Relaxed structures: FePd

In FePd, every Pd atom was replaced by Co, Ni or Pt. Each began in the structure of FePd, and the atoms and the lattice relaxed within its symmetry.

FeCo (R-3m), held on the lattice of FePd, spin-polarized, relaxed in PBEsol (VASP):
{"group": "R-3m", "cell": {"a": 2.673, "c": 12.856}, "sites": [["Co", "3a", 0, 0, 0], ["Fe", "3b", 0, 0, 0.5]]}
